Ca3Au2 (P-3m1)

This crystal was modelled from Ca3Ag2 (P-3m1) by replacing Ag by Au.

We optimised the atoms and lattice with plane-wave r2SCAN, keeping the symmetry. For comparison we relaxed it with PBEsol.

Computing times, on virtual CPUs of a shared AMD EPYC server
Method | k-points | One run
r2SCAN | 9×9×6 | 33 s on 1 CPU
PBEsol | 9×9×6 | 21 s on 1 CPU
r2SCAN+SOC | 9×9×6 | 60 s on 1 CPU
One run is the wall time to compute the 5-atom cell from scratch, at fixed geometry with those k-points, plus any analysis of its bands, orbitals and charges, which differs between methods.

The plasma energy is the unscreened one, from the bands' slopes on the Fermi surface, which was sampled on a fine grid of its own, and not on the k-mesh. It is not the plasmon's energy, which is shifted by transitions between bands. Among metals that have been measured, Drude fits to optical data mostly come within 10% of such values for simple and noble metals. They are up to about 40% lower for transition metals and their compounds, and lower still for strongly correlated ones. The mean over directions is a root mean square. Spin-orbit coupling can matter with Au: in tests on metals with 5d elements, it lowered the plasma energy by 5% typically and 17% at most. The resistivity is only the part that phonons cause in a perfect, ordered crystal, by the Boltzmann equation with harmonic phonons and no thermal expansion. In tests, half of 74 compounds measured 1.1 to 2 times r2SCAN's value, or 1.2 to 2.1 times PBEsol's, in part from their defects. A quarter measured more, carbides often several times as much, and a few about a third less than was computed. Spin-orbit coupling is left out, and can matter with Au: in tests with Ta, W, Re, Ir and Pt, leaving it out put the resistivity 4 to 36% low. The mean over directions is the inverse of the mean conductivity, and is near a polycrystal's value.

The crystal is trigonal (P-3m1). Its primitive cell in extended XYZ format, in Å:
5
Lattice="5.0102 0 0 -2.5051 4.3389 0 0 0 6.409" pbc="T T T"
Ca 0 0 0
Ca 0 2.893 2.145
Ca 2.505 1.446 4.264
Au 0 2.893 5.277
Au 2.505 1.446 1.132

At 0 K, r2SCAN finds no imaginary vibration in a supercell of 40 atoms.

Property | r2SCAN | PBEsol
Formation energy (eV/atom) | −0.690 | −0.628
Volume per atom (Å³) | 27.87 | 27.04
Resistivity from phonons at 300 K (mean over directions), in μΩ cm | 29.7 | 33.2
Drude plasma energy (mean over directions), in eV | 3.51 | 3.60

It has no band gap in r2SCAN.